Relaxed structures: CuTlSe2

Biaxial strain was applied to CuTlSe2 in the (001) plane. Positive strain is tensile. The atoms and the rest of the lattice relaxed, so that the only stress is the imposed one.

CuTlSe2 (I-42d), -0.75% biaxial strain in the (001) plane, relaxed in PBEsol (GPAW):
{"group": "I-42d", "cell": {"a": 5.798, "c": 11.899}, "sites": [["Cu", "4a", 0, 0, 0], ["Se", "8d", 0.2031, 0.75, 0.125], ["Tl", "4b", 0, 0, 0.5]]}

CuTlSe2 (I-42d), +0.75% biaxial strain in the (001) plane, relaxed in PBEsol (GPAW):
{"group": "I-42d", "cell": {"a": 5.886, "c": 11.66}, "sites": [["Cu", "4a", 0, 0, 0], ["Se", "8d", 0.2039, 0.75, 0.125], ["Tl", "4b", 0, 0, 0.5]]}

CuTlSe2 (I-42d), +1.5% biaxial strain in the (001) plane, relaxed in PBEsol (GPAW):
{"group": "I-42d", "cell": {"a": 5.929, "c": 11.539}, "sites": [["Cu", "4a", 0, 0, 0], ["Se", "8d", 0.2043, 0.75, 0.125], ["Tl", "4b", 0, 0, 0.5]]}

CuTlSe2 (I-42d), +1.5% biaxial strain in the (001) plane, other dimensions held, relaxed in PBEsol (GPAW):
{"group": "I-42d", "cell": {"a": 5.929, "c": 11.78}, "sites": [["Cu", "4a", 0, 0, 0], ["Se", "8d", 0.2039, 0.75, 0.125], ["Tl", "4b", 0, 0, 0.5]]}
